GdGa3B3 (R3m)

The starting structure is that of LaB6 (Pm-3m), with La replaced by Gd and half of the B replaced by Ga in one ordered arrangement.

Structure relaxed by PBEsol in the program VASP. Also run on that structure: r2SCAN (VASP). Relaxed separately: the machine-learned potential MACE-MPA-0.

Computing times, on virtual CPUs of a shared server
Method | k-points | One run
PBEsol (VASP) | 7×7×7 | 6.2 min on 8 CPUs
r2SCAN (VASP) | 7×7×7 | 32 min on 6 CPUs
MACE-MPA-0 | n/a | under 1 s on 1 CPU
One run is the wall time to compute the 7-atom cell from scratch, at fixed geometry with those k-points, plus any analysis of its bands, orbitals and charges, which differs between methods.

A machine-learned potential finds that this structure, once disturbed, distorts and gains at least 55 meV per atom. The density of states is a broadened average over interpolated bands, and can be 20% or more from the value at the Fermi level itself. The orbitals' densities at the program's own Fermi level add up to more than the PBEsol density of states. Two such values in three are over 10% too low, and some by half. PBEsol: Without U the 4f levels lie too near the Fermi level. r2SCAN: Without U the 4f levels lie too near the Fermi level. The spins were started parallel, and another order may lie lower.

{"space_group": "R3m (No. 160, hexagonal axes)", "abc_angstrom": [7.531, 7.531, 7.224], "angles": [90, 90, 120], "sites": [["B", "9b", 0.1508, 0.0754, 0.6266], ["Ga", "9b", 0.1057, 0.5528, 0.0497], ["Gd", "3a", 0, 0, 0.9712]]}

At 0 K, MACE-MPA-0 finds almost no stiffness against one strain. In PBEsol it is unstable against its elements.

Property | PBEsol | MACE-MPA-0 | r2SCAN
Formation energy (eV/atom) | 0.157 | 0.149 | n/a
Spin moment per atom (μB) | 0.97 | n/a | 1.02
Volume per atom (Å³) | 16.90 | 17.27 | n/a
Density of states at E_F (states/eV per atom) | 0.63 | n/a | 0.34

It has no band gap in PBEsol, and the states at the Fermi level are mainly Gd f.